Crystal record: Ti2WN3 (P3m1)

Ti2WN3 was derived from Nb2WN3 (P3m1; itself made from NbN by substitution) by replacing Nb by Ti.

PBEsol: plane-wave DFT, gave the structure
PET-OMat-S: machine-learned potential, relaxed for itself

Computing times, on virtual CPUs of a shared Intel Xeon (Granite Rapids) server
Method | k-points | One run
PBEsol | 12×12×2 | 2.1 min on 1 CPU
r2SCAN | 12×12×2 | 71 s on 1 CPU
PET-OMat-S | n/a | under 1 s on 1 CPU
One run is the wall time to compute the 12-atom cell from scratch, at fixed geometry with those k-points, plus any analysis of its bands, orbitals and charges, which differs between methods.

A machine-learned potential finds that this structure, once disturbed, distorts and gains at least 31 meV per atom. The density of states is a broadened average over interpolated bands, and can be 20% or more from the value at the Fermi level itself.

The crystal is trigonal (P3m1). Its primitive cell in POSCAR format:
Ti2WN3
1.0
3.1155 0 0
-1.5577 2.6981 0
0 0 16.8338
N Ti W
6 4 2
Direct
0.3333 0.6667 0.1174
0.6667 0.3333 0.2783
0.3333 0.6667 0.4558
0.6667 0.3333 0.6339
0.3333 0.6667 0.7932
0.6667 0.3333 0.9558
0.3333 0.6667 0.9997
0.6667 0.3333 0.1627
0.3333 0.6667 0.676
0.6667 0.3333 0.8382
0.3333 0.6667 0.3416
0.6667 0.3333 0.5175

Property | Method and value
Formation energy (eV/atom) | PBEsol gives −1.005, PET-OMat-S gives −0.969
Volume per atom (Å³) | PBEsol gives 11.79, PET-OMat-S gives 12.16
Bulk modulus (GPa) | PET-OMat-S gives 219
Density of states within 0.4 eV of E_F (states/eV per atom) | PBEsol gives 0.65

It has no band gap in PBEsol, and the states at the Fermi level are mainly Ti d and W d.

At 0 K, PET-OMat-S finds it unstable, with imaginary vibration in a supercell of 48 atoms (down to 49i cm⁻¹).